Relaxed structures: CrRh4

A uniaxial stress strained CrRh4 along [100]. Positive strain is tensile. Indices refer to the conventional cell of the ordered crystal (I4/m). On the cubic axes of the simpler crystal in which Cr and Rh aren't told apart, [100] is of the type <310>. The atoms and the rest of the lattice relaxed, so that the only stress is the imposed one.

CrRh4 (I4/m), -1% uniaxial strain along [100], spin-polarized, relaxed in r2SCAN:
{"group": "C2/m", "cell": {"a": 8.422, "b": 3.82, "c": 5.927, "beta": 134.56}, "sites": [["Cr", "2a", 0, 0, 0], ["Rh", "4i", 0.1019, 0.5, 0.8024], ["Rh", "4i", 0.1997, 0, 0.5973]]}

CrRh4 (I4/m), -1% uniaxial strain along [100], spin-polarized, relaxed in PBEsol:
{"group": "C2/m", "cell": {"a": 8.325, "b": 3.772, "c": 5.861, "beta": 134.56}, "sites": [["Cr", "2a", 0, 0, 0], ["Rh", "4i", 0.1029, 0.5, 0.8056], ["Rh", "4i", 0.2017, 0, 0.5982]]}

CrRh4 (I4/m), -0.5% uniaxial strain along [100], spin-polarized, relaxed in r2SCAN:
{"group": "C2/m", "cell": {"a": 8.445, "b": 3.813, "c": 5.957, "beta": 134.78}, "sites": [["Cr", "2a", 0, 0, 0], ["Rh", "4i", 0.1019, 0.5, 0.8024], ["Rh", "4i", 0.2, 0, 0.5979]]}

CrRh4 (I4/m), -0.5% uniaxial strain along [100], spin-polarized, relaxed in PBEsol:
{"group": "C2/m", "cell": {"a": 8.349, "b": 3.764, "c": 5.891, "beta": 134.78}, "sites": [["Cr", "2a", 0, 0, 0], ["Rh", "4i", 0.1029, 0.5, 0.8054], ["Rh", "4i", 0.2021, 0, 0.599]]}

CrRh4 (I4/m), +0.5% uniaxial strain along [100], spin-polarized, relaxed in r2SCAN:
{"group": "C2/m", "cell": {"a": 8.478, "b": 3.799, "c": 5.981, "beta": 134.79}, "sites": [["Cr", "2a", 0, 0, 0], ["Rh", "4i", 0.1017, 0.5, 0.8023], ["Rh", "4i", 0.2003, 0, 0.5983]]}

CrRh4 (I4/m), +0.5% uniaxial strain along [100], spin-polarized, relaxed in PBEsol:
{"group": "C2/m", "cell": {"a": 8.384, "b": 3.75, "c": 5.915, "beta": 134.79}, "sites": [["Cr", "2a", 0, 0, 0], ["Rh", "4i", 0.1025, 0.5, 0.8054], ["Rh", "4i", 0.2025, 0, 0.5997]]}

CrRh4 (I4/m), +1% uniaxial strain along [100], spin-polarized, relaxed in r2SCAN:
{"group": "C2/m", "cell": {"a": 8.491, "b": 3.792, "c": 5.975, "beta": 134.59}, "sites": [["Cr", "2a", 0, 0, 0], ["Rh", "4i", 0.1014, 0.5, 0.8024], ["Rh", "4i", 0.2002, 0, 0.5983]]}

CrRh4 (I4/m), +1% uniaxial strain along [100], spin-polarized, relaxed in PBEsol:
{"group": "C2/m", "cell": {"a": 8.395, "b": 3.742, "c": 5.91, "beta": 134.58}, "sites": [["Cr", "2a", 0, 0, 0], ["Rh", "4i", 0.1022, 0.5, 0.8055], ["Rh", "4i", 0.2024, 0, 0.5997]]}

CrRh4 (I4/m), +1% uniaxial strain along [100], other dimensions held, spin-polarized, relaxed in r2SCAN:
{"group": "C2/m", "cell": {"a": 8.509, "b": 3.805, "c": 5.987, "beta": 134.71}, "sites": [["Cr", "2a", 0, 0, 0], ["Rh", "4i", 0.1015, 0.5, 0.8022], ["Rh", "4i", 0.2001, 0, 0.5982]]}

CrRh4 (I4/m), +1% uniaxial strain along [100], other dimensions held, spin-polarized, relaxed in PBEsol:
{"group": "C2/m", "cell": {"a": 8.414, "b": 3.757, "c": 5.92, "beta": 134.71}, "sites": [["Cr", "2a", 0, 0, 0], ["Rh", "4i", 0.1023, 0.5, 0.8052], ["Rh", "4i", 0.2023, 0, 0.5995]]}
